Hexagonal SrMg2Ag3 from first principles

The starting structure is a calculated one from the Alexandria database (agm003434750).

How was it computed?
The geometry is from r2SCAN (our DFT code, 500 eV cutoff) under symmetry constraints. Values from PBEsol (our DFT code) follow a separate relaxation.

Computing times, on virtual CPUs of a shared AMD EPYC server
Method | k-points | One run
r2SCAN (our DFT code) | 7×7×8 | 38 s on 1 CPU
PBEsol (our DFT code) | 7×7×8 | 27 s on 1 CPU
TM (VASP) | 7×7×8 | not given
SCAN (GPAW) | 7×7×8 | not given
HSE06 (our DFT code) | 6×6×7 | 50 s on 4 CPUs
HSEsol (our DFT code) | 6×6×7 | 40 s on 4 CPUs
One run is the wall time to compute the 6-atom cell from scratch, at fixed geometry with those k-points, plus any analysis of its bands, orbitals and charges, which differs between methods.

The plasma energy is the unscreened one, from the bands' slopes on the Fermi surface, which was sampled on a fine grid of its own, and not on the k-mesh. It is not the plasmon's energy, which is shifted by transitions between bands. Among metals that have been measured, Drude fits to optical data mostly come within 10% of such values for simple and noble metals. They are up to about 40% lower for transition metals and their compounds, and lower still for strongly correlated ones. The mean over directions is a root mean square. The product ρλ of resistivity and mean free path follows from the Fermi surface alone, which was sampled on a fine grid of its own, and not on the k-mesh. It assumes one mean free path λ for all electrons, and gives neither ρ nor λ by itself. The smaller it is, the less resistivity a thin film's or wire's surfaces add. As a guide to real films it is rough: among metals that have been measured, fits to resistivity against thickness match it for some, and are larger for most, at times tenfold. The mean over directions is a harmonic one, and can be far from the value in any one direction: here the values in the basal plane and along c differ by a factor of up to 2.0.

What does the calculation predict?
Formation energy (eV/atom): r2SCAN gives −0.193, PBEsol gives −0.213
Volume per atom (Å³): r2SCAN gives 22.77, PBEsol gives 22.10
Drude plasma energy (mean over directions), in eV: r2SCAN gives 6.40, PBEsol gives 6.29
Resistivity times mean free path, ρλ (mean over directions), in 10⁻¹⁶ Ω m²: r2SCAN gives 11.8, PBEsol gives 11.5

It has no band gap in r2SCAN. It has none in HSE06 or HSEsol either.

What is known of its stability?
At 0 K, PBEsol finds an imaginary vibration in a supercell of 72 atoms, which may only come from too few k-points.

Where are the atoms?
The crystal is hexagonal (P6/mmm). Its primitive cell in extended XYZ format, in Å:
6
Lattice="5.9443 0 0 -2.9721 5.1479 0 0 0 4.4656" pbc="T T T"
Mg 0 3.432 0
Mg 2.972 1.716 0
Sr 0 0 0
Ag 2.972 0 2.233
Ag 1.486 2.574 2.233
Ag -1.486 2.574 2.233